Crystal record: Zr3V (Cmcm)

Zr3V was derived from Nb3V (Cmcm) by replacing Nb by Zr.

Method
VASP relaxed the cell in r2SCAN, with PBE PAW potentials (V_sv, Zr_sv), a 500 eV cutoff, Gaussian smearing of 0.1 eV. A copy was also relaxed with PBEsol (VASP) and the machine-learned potential PET-OMat-S.

Computing times, on virtual CPUs of a shared Intel Xeon server
Method | k-points | One run
r2SCAN (VASP) | 6×6×12 | not given
r2SCAN (GPAW) | 6×6×12 | 7.7 min on 8 CPUs
PBEsol (VASP) | 6×6×12 | not given
MS1 (VASP) | 6×6×12 | not given
PET-OMat-S | n/a | under 1 s on 1 CPU
One run is the wall time to compute the 8-atom cell from scratch, at fixed geometry with those k-points, plus any analysis of its bands, orbitals and charges, which differs between methods.

The density of states is a broadened average over interpolated bands, and can be 20% or more from the value at the Fermi level itself.

Structure
The crystal is orthorhombic (Cmcm). Its primitive cell in POSCAR format:
Zr3V
1.0
0 4.9589 -5.0321
0 4.9589 5.0321
3.34 0 0
V Zr
2 6
Direct
0.4073 0.5927 0.75
0.5927 0.4073 0.25
0.8644 0.1356 0.75
0.1356 0.8644 0.25
0.8479 0.5988 0.75
0.1521 0.4012 0.25
0.5988 0.8479 0.25
0.4012 0.1521 0.75

Properties
Method | Formation energy (eV/atom) | Volume per atom (Å³) | Bulk modulus (GPa) | Density of states at E_F (states/eV per atom)
r2SCAN | 0.115 | 20.84 | n/a | 1.15
PBEsol | 0.096 | 19.94 | n/a | 1.25
PET-OMat-S | 0.105 | 20.95 | 89 | n/a

It has no band gap in r2SCAN, and the states at the Fermi level are mainly Zr d and V d.

Stability
At 0 K, PET-OMat-S finds no imaginary vibration in a supercell of 32 atoms. In r2SCAN it is unstable against its elements.